Crystal record: Pb3Ge3S2Se4 (P-3m1)

This crystal was built from Pb3Sn3S2Se4 (P-3m1; itself made from PbSe by substitution) by replacing Sn by Ge.

How was it computed?
PBEsol: plane-wave DFT (GPAW), gave the structure
HSE06: hybrid DFT (VASP), relaxed for itself
PET-OMat-S: machine-learned potential, relaxed for itself

Computing times, on virtual CPUs of a shared Intel Xeon server
Method | k-points | One run
PBEsol (GPAW) | 7×7×1 | 1.7 min on 2 CPUs
OFR2 (VASP) | 7×7×1 | not given
HSE06 (VASP) | 4×4×1 | not given
PET-OMat-S | n/a | under 1 s on 1 CPU
One run is the wall time to compute the 12-atom cell from scratch, at fixed geometry with those k-points, plus any analysis of its bands, orbitals and charges, which differs between methods. Semilocal runs correct the energies, forces and stresses of HSE06 (VASP) for a coarse k-mesh, and a single run's time leaves them out.

A machine-learned potential finds that this structure, once disturbed, distorts and gains at least 12 meV per atom. Spin-orbit coupling is left out of the properties listed below, though the crystal holds Pb. The formation energy's elemental references include the S8 molecule. The HSE06 k-mesh is coarse, which can put its gap about 0.1 eV off.

Where are the atoms?
The crystal is trigonal (P-3m1). Its primitive cell in POSCAR format:
Pb3Ge3S2Se4
1.0
4.0506 0 0
-2.0253 3.5079 0
0 0 20.1245
S Se Ge Pb
2 4 3 3
Direct
0.3333 0.6667 0.9125
0.6667 0.3333 0.0875
0 0 0.73
0.6667 0.3333 0.5769
0.3333 0.6667 0.4231
0 0 0.27
0.3333 0.6667 0.654
0 0 0.5
0.6667 0.3333 0.346
0 0 0
0.6667 0.3333 0.8255
0.3333 0.6667 0.1745

What is known of its stability?
The polar vibrations of monochalcogenides of Ge, Sn or Pb are sensitive to the pseudopotential, the basis and, with a narrow gap or none, the k-mesh. Under one functional, two programs can differ on them by tens of cm⁻¹, and even on whether the cell is stable, so a difference between methods needn't come from the functional. At 0 K, PBEsol finds it unstable, with imaginary vibration at the zone centre (down to 59i cm⁻¹).

What does the calculation predict?
Band gap (eV): PBEsol gives 0.00, HSE06 gives 0.46
Formation energy (eV/atom): PBEsol gives −0.385, HSE06 gives −0.340, PET-OMat-S gives −0.366
Volume per atom (Å³): PBEsol gives 23.83, HSE06 gives 24.84, PET-OMat-S gives 25.32
Bulk modulus (GPa): PBEsol gives 61, PET-OMat-S gives 51
Harmonic-mean hole mass (m_e): HSE06 gives 0.10
Shear modulus (GPa): PBEsol gives 38, PET-OMat-S gives 28

It has no band gap in PBEsol.